Relaxed structures: Cs2LiMnI6

In Cs2LiMnI6, every Mn atom was replaced by V or Co. Each began in the structure of Cs2LiMnI6, and the atoms and the lattice relaxed within its symmetry.

Cs2LiMnI6 (P-3m1), spin-polarized, relaxed in PBEsol (Quantum ESPRESSO):
{"group": "P-3m1", "cell": {"a": 7.912, "c": 6.853}, "sites": [["Cs", "2d", "1/3", "2/3", 0.2631], ["I", "6i", 0.1645, 0.3289, 0.7332], ["Li", "1a", 0, 0, 0], ["Mn", "1b", 0, 0, 0.5]]}

Cs2LiMnI6 (P-3m1), spin-polarized, relaxed in BEEF-vdW (VASP):
{"group": "P-3m1", "cell": {"a": 8.309, "c": 7.121}, "sites": [["Cs", "2d", "1/3", "2/3", 0.2611], ["I", "6i", 0.1607, 0.3215, 0.7349], ["Li", "1a", 0, 0, 0], ["Mn", "1b", 0, 0, 0.5]]}

Cs2LiMnI6 (P-3m1), spin-polarized, relaxed in WC (SIESTA):
{"group": "P-3m1", "cell": {"a": 7.819, "c": 6.794}, "sites": [["Cs", "2d", "1/3", "2/3", 0.2603], ["I", "6i", 0.167, 0.3341, 0.7345], ["Li", "1a", 0, 0, 0], ["Mn", "1b", 0, 0, 0.5]]}

Cs2LiVI6 (P-3m1), spin-polarized, relaxed in PBEsol (Quantum ESPRESSO):
{"group": "P-3m1", "cell": {"a": 7.971, "c": 6.766}, "sites": [["Cs", "2d", "1/3", "2/3", 0.2605], ["I", "6i", 0.1628, 0.3256, 0.7343], ["Li", "1a", 0, 0, 0], ["V", "1b", 0, 0, 0.5]]}

Cs2LiVI6 (P-3m1), spin-polarized, relaxed in WC (SIESTA):
{"group": "P-3m1", "cell": {"a": 7.875, "c": 6.724}, "sites": [["Cs", "2d", "1/3", "2/3", 0.26], ["I", "6i", 0.1655, 0.3311, 0.7358], ["Li", "1a", 0, 0, 0], ["V", "1b", 0, 0, 0.5]]}

Cs2LiCoI6 (P-3m1), relaxed in PBEsol (Quantum ESPRESSO):
{"group": "P-3m1", "cell": {"a": 7.855, "c": 6.857}, "sites": [["Co", "1b", 0, 0, 0.5], ["Cs", "2d", "1/3", "2/3", 0.2697], ["I", "6i", 0.1569, 0.3137, 0.7191], ["Li", "1a", 0, 0, 0]]}

Cs2LiCoI6 (P-3m1), relaxed in BEEF-vdW (VASP):
{"group": "P-3m1", "cell": {"a": 8.254, "c": 7.031}, "sites": [["Co", "1b", 0, 0, 0.5], ["Cs", "2d", "1/3", "2/3", 0.261], ["I", "6i", 0.1536, 0.3072, 0.722], ["Li", "1a", 0, 0, 0]]}

Cs2LiCoI6 (P-3m1), relaxed in WC (SIESTA):
{"group": "P-3m1", "cell": {"a": 7.747, "c": 6.793}, "sites": [["Co", "1b", 0, 0, 0.5], ["Cs", "2d", "1/3", "2/3", 0.2616], ["I", "6i", 0.1602, 0.3203, 0.7197], ["Li", "1a", 0, 0, 0]]}
